Relaxed structures: CsRbCaCl4

Films of CsRbCaCl4 with (100) faces were cut to different thicknesses. Each has the bulk's composition, and bare surfaces. The in-plane lattice was held at the bulk's, and all atoms relaxed.

CsRbCaCl4 (I4mm), relaxed in PBEsol (GPAW):
{"group": "I4mm", "cell": {"a": 5.301, "c": 16.668}, "sites": [["Ca", "2a", 0, 0, 0.3565], ["Cl", "2a", 0, 0, 0.1959], ["Cl", "2a", 0, 0, 0.5188], ["Cl", "4b", 0, 0.5, 0.3529], ["Cs", "2a", 0, 0, 0.9985], ["Rb", "2a", 0, 0, 0.7145]]}

The (100) surface of CsRbCaCl4 (I4mm), 5.3 Å film, relaxed in r2SCAN (VASP):
14
Lattice="16.9351 0 0 0 5.354 0 0 0 15.6515" pbc="T T F"
Cl 5.892 0 6.181
Cl 14.55 0 6.453
Cs 8.422 2.677 6.51
Cl 11.845 2.677 6.697
Ca 14.54 2.677 6.823
Cl 0.299 2.677 6.962
Rb 3.553 2.677 6.99
Cl 8.767 0 8.689
Rb 12.021 0 8.661
Ca 6.072 0 8.829
Cl 3.377 0 8.955
Cs 16.889 0 9.142
Cl 6.083 2.677 9.199
Cl 14.36 2.677 9.471

The (100) surface of CsRbCaCl4 (I4mm), 5.3 Å film, relaxed in PBEsol (GPAW):
14
Lattice="16.6681 0 0 0 5.3012 0 0 0 15.6515" pbc="T T F"
Cl 5.799 0 6.233
Cl 14.329 0 6.418
Cs 8.273 2.651 6.574
Cl 11.643 2.651 6.675
Ca 14.311 2.651 6.797
Cl 0.31 2.651 6.964
Rb 3.506 2.651 7.048
Rb 11.84 0 8.603
Cl 8.644 0 8.688
Ca 5.977 0 8.855
Cl 3.309 0 8.976
Cs 16.607 0 9.078
Cl 5.995 2.651 9.234
Cl 14.133 2.651 9.418

The (100) surface of CsRbCaCl4 (I4mm), 8.0 Å film, relaxed in r2SCAN (VASP):
21
Lattice="16.9351 0 0 0 5.354 0 0 0 18.3031" pbc="T T F"
Cl 14.488 0 6.237
Cl 5.945 0 6.429
Ca 14.523 2.677 6.497
Cl 0.3 2.677 6.686
Cs 8.491 2.677 6.69
Cl 11.829 2.677 6.776
Rb 3.519 2.677 6.881
Cl 3.302 0 9.152
Ca 6.026 0 9.152
Cl 8.763 0 9.152
Rb 12.188 0 9.152
Cs 16.829 0 9.152
Cl 5.973 2.677 9.152
Cl 14.5 2.677 9.152
Rb 3.519 2.677 11.422
Cl 11.829 2.677 11.527
Cl 0.3 2.677 11.617
Cs 8.491 2.677 11.613
Ca 14.523 2.677 11.806
Cl 5.945 0 11.874
Cl 14.488 0 12.066

The (100) surface of CsRbCaCl4 (I4mm), 8.0 Å film, relaxed in PBEsol (GPAW):
21
Lattice="16.6681 0 0 0 5.3012 0 0 0 18.3031" pbc="T T F"
Cl 14.261 0 6.266
Cl 5.865 0 6.452
Ca 14.292 2.651 6.523
Cl 0.305 2.651 6.732
Cs 8.352 2.651 6.733
Cl 11.627 2.651 6.802
Rb 3.467 2.651 6.909
Cl 3.242 0 9.152
Ca 5.936 0 9.152
Cl 8.638 0 9.152
Rb 11.99 0 9.152
Cs 16.554 0 9.152
Cl 5.882 2.651 9.152
Cl 14.264 2.651 9.152
Rb 3.467 2.651 11.394
Cl 11.627 2.651 11.501
Cl 0.305 2.651 11.571
Cs 8.352 2.651 11.57
Ca 14.292 2.651 11.78
Cl 5.865 0 11.851
Cl 14.261 0 12.037

The (100) surface of CsRbCaCl4 (I4mm), 10.6 Å film, relaxed in r2SCAN (VASP):
28
Lattice="16.9351 0 0 0 5.354 0 0 0 20.9546" pbc="T T F"
Cl 5.967 0 6.275
Cl 14.478 0 6.342
Cs 8.461 2.677 6.635
Ca 14.522 2.677 6.603
Cl 0.277 2.677 6.764
Cl 11.83 2.677 6.81
Rb 3.519 2.677 6.922
Cl 3.323 0 9.014
Ca 6.04 0 8.967
Cl 8.781 0 9.002
Rb 12.138 0 8.973
Cs 16.888 0 9.133
Cl 5.985 2.677 9.143
Cl 14.463 2.677 9.267
Cl 5.995 0 11.688
Cl 14.452 0 11.812
Cs 8.42 2.677 11.822
Cl 11.791 2.677 11.941
Cl 0.313 2.677 11.953
Rb 3.67 2.677 11.982
Ca 14.507 2.677 11.988
Rb 11.986 0 14.032
Cl 3.363 0 14.144
Cl 8.745 0 14.191
Cs 16.928 0 14.319
Ca 6.054 0 14.351
Cl 6.01 2.677 14.613
Cl 14.434 2.677 14.68

The (100) surface of CsRbCaCl4 (I4mm), 10.6 Å film, relaxed in PBEsol (GPAW):
28
Lattice="16.6681 0 0 0 5.3012 0 0 0 20.9546" pbc="T T F"
Cl 5.901 0 6.322
Cl 14.254 0 6.343
Ca 14.296 2.651 6.616
Cs 8.313 2.651 6.713
Cl 0.284 2.651 6.805
Cl 11.631 2.651 6.813
Rb 3.474 2.651 6.972
Rb 11.943 0 8.912
Cl 3.258 0 8.989
Ca 5.944 0 8.99
Cl 8.655 0 9.019
Cs 16.61 0 9.108
Cl 5.891 2.651 9.194
Cl 14.221 2.651 9.257
Cl 5.887 0 11.697
Cl 14.225 0 11.761
Cs 8.276 2.651 11.847
Cl 0.321 2.651 11.936
Rb 3.609 2.651 12.043
Cl 11.592 2.651 11.965
Ca 14.278 2.651 11.964
Rb 11.808 0 13.983
Cl 3.297 0 14.142
Cl 8.618 0 14.149
Cs 16.647 0 14.242
Ca 5.962 0 14.338
Cl 5.92 2.651 14.612
Cl 14.236 2.651 14.632

The (100) surface of CsRbCaCl4 (I4mm), 13.3 Å film, relaxed in r2SCAN (VASP):
35
Lattice="16.9351 0 0 0 5.354 0 0 0 23.6061" pbc="T T F"
Cl 14.481 0 6.217
Cl 5.924 0 6.374
Ca 14.518 2.677 6.472
Cl 0.287 2.677 6.682
Cs 8.466 2.677 6.686
Cl 11.823 2.677 6.74
Rb 3.51 2.677 6.966
Rb 12.155 0 9.019
Ca 6.04 0 9.067
Cl 8.772 0 9.072
Cs 16.864 0 9.092
Cl 14.472 2.677 9.126
Cl 3.324 0 9.167
Cl 5.981 2.677 9.204
Cl 6.015 0 11.803
Cl 14.443 0 11.803
Cl 0.323 2.677 11.803
Rb 3.624 2.677 11.803
Cs 8.49 2.677 11.803
Cl 11.806 2.677 11.803
Ca 14.509 2.677 11.803
Cl 3.324 0 14.44
Cl 5.981 2.677 14.402
Ca 6.04 0 14.539
Cl 8.772 0 14.535
Cs 16.864 0 14.514
Cl 14.472 2.677 14.48
Rb 12.155 0 14.588
Rb 3.51 2.677 16.64
Cl 0.287 2.677 16.925
Cs 8.466 2.677 16.921
Cl 11.823 2.677 16.866
Ca 14.518 2.677 17.135
Cl 5.924 0 17.233
Cl 14.481 0 17.389

The (100) surface of CsRbCaCl4 (I4mm), 13.3 Å film, relaxed in PBEsol (GPAW):
35
Lattice="16.6681 0 0 0 5.3012 0 0 0 23.6061" pbc="T T F"
Cl 14.257 0 6.261
Cl 5.851 0 6.423
Ca 14.29 2.651 6.519
Cl 0.293 2.651 6.758
Cs 8.328 2.651 6.767
Cl 11.625 2.651 6.788
Rb 3.461 2.651 7.023
Rb 11.965 0 9.023
Ca 5.947 0 9.09
Cl 8.646 0 9.096
Cs 16.585 0 9.112
Cl 14.238 2.651 9.148
Cl 3.259 0 9.169
Cl 5.888 2.651 9.247
Cl 5.916 0 11.803
Cl 14.218 0 11.803
Cl 0.326 2.651 11.803
Rb 3.564 2.651 11.803
Cs 8.348 2.651 11.803
Cl 11.605 2.651 11.803
Ca 14.277 2.651 11.803
Cl 3.259 0 14.437
Cl 5.888 2.651 14.36
Ca 5.947 0 14.516
Cl 8.646 0 14.51
Cs 16.585 0 14.494
Cl 14.238 2.651 14.458
Rb 11.965 0 14.583
Rb 3.461 2.651 16.583
Cl 0.293 2.651 16.848
Cs 8.328 2.651 16.839
Cl 11.625 2.651 16.818
Ca 14.29 2.651 17.087
Cl 5.851 0 17.183
Cl 14.257 0 17.345
